Relaxed structures: Sr2TiO4

Hydrostatic pressure was applied to Sr2TiO4. The atoms and the lattice relaxed at each pressure.

Sr2TiO4 (I4/mmm), at 5 GPa, relaxed in PBEsol (VASP):
{"group": "I4/mmm", "cell": {"a": 3.833, "c": 12.384}, "sites": [["O", "4c", 0, 0.5, 0], ["O", "4e", 0, 0, 0.1595], ["Sr", "4e", 0, 0, 0.3544], ["Ti", "2a", 0, 0, 0]]}

Sr2TiO4 (I4/mmm), at 10 GPa, relaxed in PBEsol (VASP):
{"group": "I4/mmm", "cell": {"a": 3.795, "c": 12.268}, "sites": [["O", "4c", 0, 0.5, 0], ["O", "4e", 0, 0, 0.1603], ["Sr", "4e", 0, 0, 0.3542], ["Ti", "2a", 0, 0, 0]]}

Sr2TiO4 (I4/mmm), at 15 GPa, relaxed in PBEsol (VASP):
{"group": "I4/mmm", "cell": {"a": 3.763, "c": 12.165}, "sites": [["O", "4c", 0, 0.5, 0], ["O", "4e", 0, 0, 0.1609], ["Sr", "4e", 0, 0, 0.354], ["Ti", "2a", 0, 0, 0]]}
